Relaxed structures: MoW2N3

The amount of Ta in MoW2N3 was varied, by putting it in place of one W atom in cells of 24 and 12 atoms. In each cell the atoms and the lattice relaxed.

Ta substituting for W in MoW2N3 (R32), 12.5% Ta, relaxed in r2SCAN:
{"group": "R3", "cell": {"a": 9.931, "c": 8.598}, "sites": [["Mo", "3a", 0, 0, 0.167], ["Mo", "9b", 0.0021, 0.5029, 0.1661], ["N", "9b", 0.0005, 0.1658, 0.6684], ["N", "9b", 0.0031, 0.669, 0.0007], ["N", "9b", 0.0034, 0.1707, 0.9979], ["N", "9b", 0.1667, 0.4982, 0.9996], ["Ta", "3a", 0, 0, 0.8348], ["W", "3a", 0, 0, 0.5003], ["W", "9b", 0.1659, 0.832, 0.1674], ["W", "9b", 0.167, 0.8304, 0.8324]]}

Ta substituting for W in MoW2N3 (R32), 12.5% Ta, relaxed in PBE:
{"group": "R3", "cell": {"a": 9.976, "c": 8.635}, "sites": [["Mo", "3a", 0, 0, 0.167], ["Mo", "9b", 0.0022, 0.5025, 0.1662], ["N", "9b", 0.0004, 0.1658, 0.6682], ["N", "9b", 0.0028, 0.6689, 0.0008], ["N", "9b", 0.0032, 0.1705, 0.998], ["N", "9b", 0.1668, 0.4984, 0.9996], ["Ta", "3a", 0, 0, 0.8346], ["W", "3a", 0, 0, 0.5], ["W", "9b", 0.1661, 0.8323, 0.1674], ["W", "9b", 0.1673, 0.8308, 0.8325]]}

Ta substituting for W in MoW2N3 (R32), 25% Ta, relaxed in r2SCAN:
12
Lattice="0 -4.9823 0 4.3148 2.4911 0 -2.8765 0 5.72" pbc="T T T"
W 1.438 -2.491 1.421
Mo 0 0 1.427
Ta 2.877 0 1.441
N 0.023 -1.67 2.863
N 2.857 -1.676 2.863
N 1.435 0.854 2.863
Mo -1.438 -2.491 4.292
W 1.438 -2.491 4.296
W 0 0 4.287
N -0.001 -1.642 5.716
N -1.421 0.821 5.716
N 1.422 0.82 5.716

Ta substituting for W in MoW2N3 (R32), 25% Ta, relaxed in PBE:
12
Lattice="0 -5.0037 0 4.3333 2.5018 0 -2.8889 0 5.7464" pbc="T T T"
W 1.444 -2.502 1.428
Mo 0 0 1.433
Ta 2.889 0 1.447
N 0.022 -1.676 2.876
N 2.871 -1.683 2.876
N 1.44 0.857 2.876
Mo -1.444 -2.502 4.312
W 1.444 -2.502 4.316
W 0 0 4.306
N -0.001 -1.651 5.742
N -1.429 0.826 5.742
N 1.43 0.825 5.742
